Relaxed structures: Cd2InAl3O8

In Cd2InAl3O8, every Cd atom was replaced by Mg, Zn or Sn. Each began in the structure of Cd2InAl3O8, and the atoms and the lattice relaxed within its symmetry.

Mg2InAl3O8 (Cm), relaxed in PBEsol (VASP):
{"group": "Cm", "cell": {"a": 16.769, "b": 3.176, "c": 5.536, "beta": 96.66}, "sites": [["Al", "2a", 0.0057, 0, 0.0025], ["Al", "2a", 0.1791, 0.5, 0.896], ["Al", "2a", 0.1798, 0, 0.3883], ["In", "2a", 0.0074, 0.5, 0.5024], ["Mg", "2a", 0.3271, 0, 0.1063], ["Mg", "2a", 0.3289, 0.5, 0.6151], ["O", "2a", 0.0663, 0, 0.3216], ["O", "2a", 0.0666, 0.5, 0.8813], ["O", "2a", 0.1764, 0.5, 0.5591], ["O", "2a", 0.1844, 0, 0.0607], ["O", "2a", 0.2916, 0.5, 0.928], ["O", "2a", 0.2933, 0, 0.4332], ["O", "2a", 0.4463, 0, 0.1247], ["O", "2a", 0.4471, 0.5, 0.6808]]}

Zn2InAl3O8 (Cm), relaxed in PBEsol (VASP):
{"group": "Cm", "cell": {"a": 17.064, "b": 3.148, "c": 5.498, "beta": 96.5}, "sites": [["Al", "2a", 0.0069, 0, 0.0024], ["Al", "2a", 0.1779, 0.5, 0.8956], ["Al", "2a", 0.1787, 0, 0.388], ["In", "2a", 0.0082, 0.5, 0.5028], ["O", "2a", 0.0658, 0.5, 0.8812], ["O", "2a", 0.066, 0, 0.3212], ["O", "2a", 0.1734, 0.5, 0.5591], ["O", "2a", 0.1808, 0, 0.0592], ["O", "2a", 0.2896, 0.5, 0.9285], ["O", "2a", 0.291, 0, 0.431], ["O", "2a", 0.4479, 0.5, 0.6812], ["O", "2a", 0.4482, 0, 0.1244], ["Zn", "2a", 0.3327, 0.5, 0.6168], ["Zn", "2a", 0.3332, 0, 0.1085]]}

Mg2InAl3O8 (Cm), held on the lattice of Cd2InAl3O8, relaxed in PBEsol (VASP):
{"group": "Cm", "cell": {"a": 18.005, "b": 3.201, "c": 5.587, "beta": 96.48}, "sites": [["Al", "2a", 0.0071, 0, 0.0021], ["Al", "2a", 0.1785, 0.5, 0.8952], ["Al", "2a", 0.1795, 0, 0.3886], ["In", "2a", 0.0084, 0.5, 0.5025], ["Mg", "2a", 0.329, 0, 0.1077], ["Mg", "2a", 0.33, 0.5, 0.6169], ["O", "2a", 0.0668, 0.5, 0.8778], ["O", "2a", 0.067, 0, 0.3234], ["O", "2a", 0.1763, 0.5, 0.5591], ["O", "2a", 0.182, 0, 0.0599], ["O", "2a", 0.2891, 0.5, 0.9288], ["O", "2a", 0.2906, 0, 0.432], ["O", "2a", 0.4476, 0.5, 0.6802], ["O", "2a", 0.4481, 0, 0.1258]]}
